Hexagonal CsTaF3 from first principles

This crystal was built from CsVCl3 (P63/mmc) by replacing V by Ta, then replacing Cl by F.

Method
We optimised the atoms and lattice with plane-wave r2SCAN in VASP, keeping the symmetry. For comparison we relaxed it with PBEsol (GPAW) and the machine-learned potential PET-MAD-S 1.6.

Computing times, on virtual CPUs of a shared Intel Xeon server
Method | k-points | One run
r2SCAN (VASP) | 6×6×7 | not given
r2SCAN (GPAW) | 6×6×7 | 2.8 min on 6 CPUs
PBEsol (GPAW) | 6×6×7 | 1.9 min on 2 CPUs
mBEEF (VASP) | 6×6×7 | not given
PET-MAD-S 1.6 | n/a | under 1 s on 1 CPU
One run is the wall time to compute the 10-atom cell from scratch, at fixed geometry with those k-points, plus any analysis of its bands, orbitals and charges, which differs between methods.

A machine-learned potential finds that this structure, once disturbed, distorts and gains at least 117 meV per atom. In a related crystal, the density of states at E_F still moved on a denser k-mesh. The density of states is a broadened average over interpolated bands, and can be 20% or more from the value at the Fermi level itself. A review of the runs doubts the density of states, as the k-mesh, or the interpolation on it, may be too coarse.

Structure
data_CsTaF3
_symmetry_space_group_name_H-M 'P63/mmc'
_symmetry_Int_Tables_number 194
_cell_length_a 6.705
_cell_length_b 6.705
_cell_length_c 4.792
_cell_angle_alpha 90
_cell_angle_beta 90
_cell_angle_gamma 120
loop_
_atom_site_label
_atom_site_fract_x
_atom_site_fract_y
_atom_site_fract_z
F1 0.3283 0.1642 0.25
Ta1 0 0 0
Cs1 0.3333 0.6667 0.25

Stability
At 0 K, local-orbital PBEsol in the program SIESTA finds it unstable, with imaginary vibration at the zone centre (down to 256i cm⁻¹).

Properties
Method | Formation energy (eV/atom) | Volume per atom (Å³) | Bulk modulus (GPa) | Density of states at E_F (states/eV per atom)
r2SCAN | −2.341 | 18.66 | n/a | 0.04
PBEsol | −2.106 | 18.26 | n/a | 0.16
PET-MAD-S 1.6 | −2.350 | 18.24 | 37 | n/a

It has no band gap in r2SCAN, and the states at the Fermi level are mainly Ta d. The hybrid HSE06 in the program VASP has no result, as it failed a test of convergence.